Relaxed structures: Sc3Zr3MnSb2

One point defect at a time was put into Sc3Zr3MnSb2: Mn-on-Zr antisite; Sb vacancy. The perfect cell has 27 atoms. Its lattice was held, and the atoms relaxed.

A neutral Mn-on-Zr antisite in Sc3Zr3MnSb2 (P-62m), 27-atom cell, spin-polarized, relaxed in r2SCAN:
27
Lattice="7.6718 0 3.9861 -3.8359 6.644 3.9861 -3.8359 -6.644 3.9861" pbc="T T T"
Zr 0.921 -1.547 2.005
Zr 0.921 1.547 2.005
Zr -1.808 0 2.1
Sc 3.129 0 3.939
Sc -1.531 -2.686 3.993
Mn 0.049 0 3.982
Mn 7.615 0 4.005
Sc -1.531 2.686 3.993
Zr -1.782 0 5.877
Sb 0.046 -4.462 5.969
Sb -3.854 -2.218 5.979
Sb 3.822 -2.23 5.992
Zr 0.897 -1.568 5.951
Zr 0.897 1.568 5.951
Sb -3.854 2.218 5.979
Sb 3.822 2.23 5.992
Sb 0.046 4.462 5.969
Sc -1.513 -2.597 7.946
Sc -1.513 2.597 7.946
Sc 2.287 -4.049 7.992
Sc -4.596 0 7.966
Mn -0.025 0 7.957
Sc 3.036 0 8.026
Sc 2.287 4.049 7.992
Zr 0.858 -1.509 9.979
Mn -1.81 0 9.957
Zr 0.858 1.509 9.979

A neutral Mn-on-Zr antisite in Sc3Zr3MnSb2 (P-62m), 27-atom cell, spin-polarized, relaxed in PBEsol (doubtful: it relaxed to a cell whose proportions differ from the given one's by over 8%):
27
Lattice="7.6976 0 3.692 -3.8488 6.6663 3.692 -3.8488 -6.6663 3.692" pbc="T T T"
Zr 0.947 -1.542 1.767
Zr 0.947 1.542 1.767
Zr -1.826 0 1.964
Mn 7.491 0 3.638
Sc -1.474 -2.648 3.684
Mn 0.036 0 3.695
Sc 3.088 0 3.688
Sc -1.474 2.648 3.684
Zr -1.823 0 5.428
Sb 0.025 -4.467 5.545
Sb -3.838 -2.252 5.514
Sb -3.838 2.252 5.514
Sb 0.025 4.467 5.545
Sb 3.846 -2.251 5.555
Zr 0.921 -1.562 5.617
Zr 0.921 1.562 5.617
Sb 3.846 2.251 5.555
Sc 2.308 -4.132 7.371
Sc -1.534 -2.571 7.4
Sc -4.559 0 7.354
Mn -0.192 0 7.438
Sc 3.051 0 7.422
Sc -1.534 2.571 7.4
Sc 2.308 4.132 7.371
Zr 0.908 -1.52 9.234
Mn -1.785 0 9.219
Zr 0.908 1.52 9.234

A neutral Sb vacancy in Sc3Zr3MnSb2 (P-62m), 27-atom cell, spin-polarized, relaxed in r2SCAN:
{"group": "R3", "cell": {"a": 13.288, "c": 11.958}, "sites": [["Mn", "9b", 0.0074, 0.6735, 0.3333], ["Sb", "3a", 0, 0, 0.1689], ["Sb", "3a", 0, 0, 0.8315], ["Sb", "9b", 0.0018, 0.3351, 0.5], ["Sc", "9b", 0.1968, 0.4635, 0.3378], ["Sc", "9b", 0.1974, 0.4642, 0.9942], ["Sc", "9b", 0.1994, 0.4643, 0.6679], ["Zr", "9b", 0.0733, 0.8181, 0.8361], ["Zr", "9b", 0.0745, 0.5863, 0.8285], ["Zr", "9b", 0.0751, 0.8289, 0.5019]]}

A neutral Sb vacancy in Sc3Zr3MnSb2 (P-62m), 27-atom cell, spin-polarized, relaxed in PBEsol (doubtful: it relaxed to a cell whose proportions differ from the given one's by over 8%):
{"group": "R3", "cell": {"a": 13.333, "c": 11.076}, "sites": [["Mn", "9b", 0.0069, 0.6714, 0.9999], ["Sb", "3a", 0, 0, 0.4955], ["Sb", "3a", 0, 0, 0.8384], ["Sb", "9b", 0.0005, 0.3325, 0.4999], ["Sc", "9b", 0.2, 0.4637, 0.6658], ["Sc", "9b", 0.2004, 0.4628, 0.0004], ["Sc", "9b", 0.201, 0.4646, 0.3339], ["Zr", "9b", 0.0771, 0.8227, 0.4997], ["Zr", "9b", 0.0782, 0.5868, 0.5003], ["Zr", "9b", 0.0782, 0.8276, 0.1666]]}
